Crystal record: AgCd2GaSe4 (Pmn21)

The starting structure is a calculated one from the Open Quantum Materials Database.

We optimised the atoms and lattice with plane-wave HSE06 in VASP, keeping the symmetry. For comparison we relaxed it with r2SCAN (VASP).

Computing times, on virtual CPUs of a shared Intel Xeon server
Method | k-points | One run
HSE06 (VASP) | 2×2×2 | 5.1 min on 16 CPUs
r2SCAN (VASP) | 3×4×4 | 5.6 min on 16 CPUs
TM (VASP) | 3×4×4 | 48 min on 8 CPUs
TPSSh (VASP) | 2×2×2 | 3.3 min on 16 CPUs
One run is the wall time to compute the 16-atom cell from scratch, at fixed geometry with those k-points, plus any analysis of its bands, orbitals and charges, which differs between methods. Semilocal runs correct the energies, forces and stresses of HSE06 (VASP) for a coarse k-mesh, and a single run's time leaves them out.

The HSE06 k-mesh is coarse, which can put its gap about 0.1 eV off.

The crystal is orthorhombic (Pmn21). Its primitive cell in fractional coordinates:
a, b, c = 8.565, 7.284, 6.957 Å; α, β, γ = 90°, 90°, 90°
Ga 0 0.1768 0.4996
Ga 0.5 0.8232 0.9996
Se 0 0.863 0.3838
Se 0.5 0.137 0.8838
Se 0 0.1793 0.8476
Se 0.5 0.8207 0.3476
Se 0.2354 0.3249 0.3862
Se 0.2646 0.6751 0.8862
Se 0.7646 0.3249 0.3862
Se 0.7354 0.6751 0.8862
Ag 0 0.8432 0.9998
Ag 0.5 0.1568 0.4998
Cd 0.247 0.6737 0.5031
Cd 0.253 0.3263 0.0031
Cd 0.753 0.6737 0.5031
Cd 0.747 0.3263 0.0031

At 0 K, the machine-learned potential PET-OMAD-S+D3(BJ) finds no imaginary vibration in a supercell of 32 atoms.

Property | HSE06 | r2SCAN
Band gap (eV) | 1.52 | 0.96
Formation energy (eV/atom) | −0.669 | −0.644
Volume per atom (Å³) | 27.13 | 26.94

In HSE06 the gap is direct; the valence edge is mainly Se p; the conduction edge is mainly Se s and Cd s. Local-orbital LDA in the program SIESTA disagrees on the band gap, giving 0.38 eV. PBEsol in the program VASP disagrees on the band gap, giving 0.41 eV.

The measured lattice constant c is 6.8434 Å (Olekseyuk et al., 2002; one of 2 reports), while HSE06 gives 6.957 Å. The measured lattice constant b is 7.1934 Å (Olekseyuk et al., 2002; one of 2 reports), while HSE06 gives 7.284 Å. The measured lattice constant a is 8.4049 Å (Olekseyuk et al., 2002; one of 2 reports), while HSE06 gives 8.565 Å. The measured volume per atom is 25.86 Å³ (Olekseyuk et al., 2002; one of 2 reports), while HSE06 gives 27.13 Å³.